Relaxed structures: Sr4As2Te

The amount of Ba in Sr4As2Te was varied, by putting it in place of one Sr atom in cells of 56 and 14 atoms. In each cell the atoms and the lattice relaxed.

Sr4As2Te (Fd-3m), relaxed in PBEsol (GPAW):
{"group": "Fd-3m", "origin": 2, "cell": {"a": 13.123}, "sites": [["As", "16d", 0, 0, 0.5], ["Sr", "32e", 0.0166, 0.0166, 0.7334], ["Te", "8a", 0.125, 0.125, 0.125]]}

Sr4As2Te (Fd-3m), relaxed in r2SCAN (our DFT code):
{"group": "Fd-3m", "origin": 2, "cell": {"a": 13.262}, "sites": [["As", "16c", 0, 0, 0], ["Sr", "32e", 0.0169, 0.0169, 0.2331], ["Te", "8b", 0.125, 0.125, 0.625]]}

Sr4As2Te (Fd-3m), relaxed in WC (ABINIT):
{"group": "Fd-3m", "origin": 2, "cell": {"a": 13.117}, "sites": [["As", "16d", 0, 0, 0.5], ["Sr", "32e", 0.0166, 0.0166, 0.7334], ["Te", "8a", 0.125, 0.125, 0.125]]}

Sr4As2Te (Fd-3m), relaxed in r2SCAN+D4 (our DFT code):
{"group": "Fd-3m", "origin": 2, "cell": {"a": 13.219}, "sites": [["As", "16d", 0, 0, 0.5], ["Sr", "32e", 0.0168, 0.0168, 0.7332], ["Te", "8a", 0.125, 0.125, 0.125]]}

Sr4As2Te (Fd-3m), relaxed in HSE12 (our DFT code):
{"group": "Fd-3m", "origin": 2, "cell": {"a": 13.255}, "sites": [["As", "16d", 0, 0, 0.5], ["Sr", "32e", 0.0169, 0.0169, 0.7331], ["Te", "8a", 0.125, 0.125, 0.125]]}

Ba substituting for Sr in Sr4As2Te (Fd-3m), 3.12% Ba, relaxed in HSE06 (our DFT code):
{"group": "R3m", "cell": {"a": 18.788, "c": 22.991}, "sites": [["As", "3a", 0, 0, 0.6248], ["As", "9b", 0.0016, 0.5008, 0.6258], ["As", "9b", 0.0833, 0.1665, 0.7912], ["As", "9b", 0.1688, 0.0844, 0.4593], ["As", "18c", 0.0833, 0.416, 0.7921], ["Ba", "3a", 0, 0, 0.3852], ["Sr", "3a", 0, 0, 0.8572], ["Sr", "9b", 0.0002, 0.5001, 0.3919], ["Sr", "9b", 0.0017, 0.5008, 0.8591], ["Sr", "9b", 0.0721, 0.1441, 0.5359], ["Sr", "9b", 0.0938, 0.1876, 0.0488], ["Sr", "9b", 0.1445, 0.0722, 0.7135], ["Sr", "9b", 0.192, 0.096, 0.2026], ["Sr", "18c", 0.0222, 0.2603, 0.8696], ["Sr", "18c", 0.0938, 0.4037, 0.0481], ["Te", "3a", 0, 0, 0.2371], ["Te", "3a", 0, 0, 0.9985], ["Te", "9b", 0.0004, 0.5002, 0.2501], ["Te", "9b", 0.0018, 0.5009, 0.0011]]}

Ba substituting for Sr in Sr4As2Te (Fd-3m), 3.12% Ba, relaxed in PBEsol (GPAW):
{"group": "R3m", "cell": {"a": 18.595, "c": 22.738}, "sites": [["As", "3a", 0, 0, 0.1243], ["As", "9b", 0.003, 0.5015, 0.1262], ["As", "9b", 0.0832, 0.1665, 0.2908], ["As", "9b", 0.1688, 0.0844, 0.9587], ["As", "18c", 0.0833, 0.4159, 0.2926], ["Ba", "3a", 0, 0, 0.8837], ["Sr", "3a", 0, 0, 0.357], ["Sr", "9b", 0, 0.5, 0.8918], ["Sr", "9b", 0.0014, 0.5007, 0.3595], ["Sr", "9b", 0.0722, 0.1445, 0.0354], ["Sr", "9b", 0.0932, 0.1863, 0.5496], ["Sr", "9b", 0.1449, 0.0725, 0.2129], ["Sr", "9b", 0.1925, 0.0963, 0.7035], ["Sr", "18c", 0.0214, 0.2594, 0.3697], ["Sr", "18c", 0.0932, 0.4033, 0.548], ["Te", "3a", 0, 0, 0.4979], ["Te", "3a", 0, 0, 0.735], ["Te", "9b", 0.0009, 0.5004, 0.7502], ["Te", "9b", 0.0022, 0.5011, 0.5014]]}

Ba substituting for Sr in Sr4As2Te (Fd-3m), 3.12% Ba, relaxed in r2SCAN (our DFT code):
{"group": "R3m", "cell": {"a": 18.79, "c": 22.987}, "sites": [["As", "3a", 0, 0, 0.6245], ["As", "9b", 0.0022, 0.5011, 0.626], ["As", "9b", 0.0832, 0.1665, 0.791], ["As", "9b", 0.1689, 0.0845, 0.4592], ["As", "18c", 0.0834, 0.416, 0.7924], ["Ba", "3a", 0, 0, 0.3845], ["Sr", "3a", 0, 0, 0.8569], ["Sr", "9b", 0.0001, 0.5001, 0.392], ["Sr", "9b", 0.0016, 0.5008, 0.8592], ["Sr", "9b", 0.072, 0.1441, 0.5356], ["Sr", "9b", 0.0936, 0.1872, 0.0492], ["Sr", "9b", 0.1445, 0.0722, 0.7132], ["Sr", "9b", 0.1924, 0.0962, 0.2029], ["Sr", "18c", 0.022, 0.2599, 0.8696], ["Sr", "18c", 0.0936, 0.4033, 0.0481], ["Te", "3a", 0, 0, 0.2358], ["Te", "3a", 0, 0, 0.9982], ["Te", "9b", 0.0006, 0.5003, 0.2502], ["Te", "9b", 0.0021, 0.5011, 0.0013]]}

Ba substituting for Sr in Sr4As2Te (Fd-3m), 3.12% Ba, relaxed in r2SCAN+D4 (our DFT code):
{"group": "R3m", "cell": {"a": 18.73, "c": 22.914}, "sites": [["As", "3a", 0, 0, 0.6245], ["As", "9b", 0.0024, 0.5012, 0.626], ["As", "9b", 0.0832, 0.1665, 0.7909], ["As", "9b", 0.1689, 0.0845, 0.4591], ["As", "18c", 0.0834, 0.416, 0.7924], ["Ba", "3a", 0, 0, 0.3841], ["Sr", "3a", 0, 0, 0.8569], ["Sr", "9b", 0.0001, 0.5, 0.3919], ["Sr", "9b", 0.0016, 0.5008, 0.8593], ["Sr", "9b", 0.0721, 0.1442, 0.5356], ["Sr", "9b", 0.0934, 0.1869, 0.0493], ["Sr", "9b", 0.1446, 0.0723, 0.7131], ["Sr", "9b", 0.1925, 0.0962, 0.2031], ["Sr", "18c", 0.0218, 0.2598, 0.8697], ["Sr", "18c", 0.0935, 0.4033, 0.0481], ["Te", "3a", 0, 0, 0.2354], ["Te", "3a", 0, 0, 0.998], ["Te", "9b", 0.0007, 0.5003, 0.2502], ["Te", "9b", 0.0022, 0.5011, 0.0013]]}

Ba substituting for Sr in Sr4As2Te (Fd-3m), 3.12% Ba, relaxed in HSE12 (our DFT code):
{"group": "R3m", "cell": {"a": 18.78, "c": 22.98}, "sites": [["As", "3a", 0, 0, 0.6249], ["As", "9b", 0.0015, 0.5008, 0.6258], ["As", "9b", 0.0833, 0.1665, 0.7912], ["As", "9b", 0.1688, 0.0844, 0.4594], ["As", "18c", 0.0834, 0.416, 0.7921], ["Ba", "3a", 0, 0, 0.3852], ["Sr", "3a", 0, 0, 0.8572], ["Sr", "9b", 0.0003, 0.5001, 0.3919], ["Sr", "9b", 0.0017, 0.5009, 0.8591], ["Sr", "9b", 0.072, 0.1441, 0.5359], ["Sr", "9b", 0.0938, 0.1876, 0.0488], ["Sr", "9b", 0.1444, 0.0722, 0.7136], ["Sr", "9b", 0.192, 0.096, 0.2025], ["Sr", "18c", 0.0222, 0.2603, 0.8696], ["Sr", "18c", 0.0938, 0.4037, 0.0481], ["Te", "3a", 0, 0, 0.237], ["Te", "3a", 0, 0, 0.9985], ["Te", "9b", 0.0004, 0.5002, 0.2501], ["Te", "9b", 0.0018, 0.5009, 0.0012]]}

Ba substituting for Sr in Sr4As2Te (Fd-3m), 12.5% Ba, relaxed in HSE06 (our DFT code):
14
Lattice="-4.7217 4.7064 6.6666 4.7217 -4.7217 6.6774 4.7217 4.7217 -6.6774" pbc="T T T"
As 2.346 4.748 -1.661
Ba 4.722 2.556 -1.532
Te 0 0.035 0.025
Sr 2.709 4.724 1.425
As 4.722 2.373 1.698
Sr 2.681 0.047 1.929
Sr 6.762 0.047 1.929
Te 0 4.482 3.169
Sr 4.722 -1.993 4.815
Sr 4.722 2.071 4.803
As 2.375 0.026 5.016
Sr 0 2.015 5.256
Sr 2.013 0.002 8.102
As 0 2.386 8.365

Ba substituting for Sr in Sr4As2Te (Fd-3m), 12.5% Ba, relaxed in PBEsol (GPAW):
14
Lattice="-4.6754 4.6461 6.5913 4.6754 -4.6754 6.6119 4.6754 4.6754 -6.6119" pbc="T T T"
As 2.326 4.695 -1.647
Ba 4.675 2.511 -1.53
Te 0 0.035 0.025
Sr 2.682 4.676 1.41
As 4.675 2.346 1.675
Sr 2.645 0.051 1.906
Sr 6.706 0.051 1.906
Te 0 4.4 3.111
Sr 4.675 -1.979 4.778
Sr 4.675 2.047 4.754
As 2.349 0.02 4.965
Sr 0 1.994 5.203
Sr 1.993 0.001 8.022
As 0 2.36 8.281

Ba substituting for Sr in Sr4As2Te (Fd-3m), 12.5% Ba, relaxed in r2SCAN (our DFT code):
14
Lattice="-4.7228 4.7053 6.6667 4.7228 -4.7228 6.679 4.7228 4.7228 -6.679" pbc="T T T"
As 2.346 4.751 -1.661
Ba 4.723 2.548 -1.538
Te 0 0.036 0.026
Sr 2.712 4.726 1.424
As 4.723 2.374 1.7
Sr 2.681 0.051 1.931
Sr 6.765 0.051 1.931
Te 0 4.464 3.157
Sr 4.723 -1.992 4.819
Sr 4.723 2.072 4.804
As 2.376 0.028 5.018
Sr 0 2.014 5.259
Sr 2.011 0.003 8.103
As 0 2.389 8.368

Ba substituting for Sr in Sr4As2Te (Fd-3m), 12.5% Ba, relaxed in WC (ABINIT):
14
Lattice="-4.6737 4.6419 6.5871 4.6737 -4.6737 6.6096 4.6737 4.6737 -6.6096" pbc="T T T"
As 2.325 4.695 -1.645
Ba 4.674 2.5 -1.537
Te 0 0.036 0.026
Sr 2.685 4.674 1.407
As 4.674 2.347 1.675
Sr 2.644 0.055 1.909
Sr 6.703 0.055 1.909
Te 0 4.381 3.098
Sr 4.674 -1.974 4.779
Sr 4.674 2.045 4.751
As 2.348 0.021 4.964
Sr 0 1.99 5.203
Sr 1.989 0 8.016
As 0 2.361 8.279

Ba substituting for Sr in Sr4As2Te (Fd-3m), 12.5% Ba, relaxed in r2SCAN+D4 (our DFT code):
14
Lattice="-4.7085 4.6875 6.644 4.7085 -4.7085 6.6588 4.7085 4.7085 -6.6588" pbc="T T T"
As 2.34 4.734 -1.656
Ba 4.708 2.535 -1.537
Te 0 0.036 0.025
Sr 2.704 4.711 1.42
As 4.708 2.366 1.693
Sr 2.669 0.052 1.924
Sr 6.748 0.052 1.924
Te 0 4.441 3.14
Sr 4.708 -1.987 4.808
Sr 4.708 2.065 4.789
As 2.368 0.026 5.003
Sr 0 2.008 5.243
Sr 2.005 0.003 8.078
As 0 2.381 8.343

Ba substituting for Sr in Sr4As2Te (Fd-3m), 12.5% Ba, relaxed in HSE12 (our DFT code):
14
Lattice="-4.7193 4.7043 6.6635 4.7193 -4.7193 6.6741 4.7193 4.7193 -6.6741" pbc="T T T"
As 2.345 4.746 -1.66
Ba 4.719 2.554 -1.531
Te 0 0.036 0.025
Sr 2.708 4.722 1.424
As 4.719 2.372 1.698
Sr 2.68 0.048 1.929
Sr 6.758 0.048 1.929
Te 0 4.479 3.167
Sr 4.719 -1.991 4.813
Sr 4.719 2.07 4.801
As 2.375 0.027 5.014
Sr 0 2.014 5.254
Sr 2.011 0.002 8.098
As 0 2.385 8.361
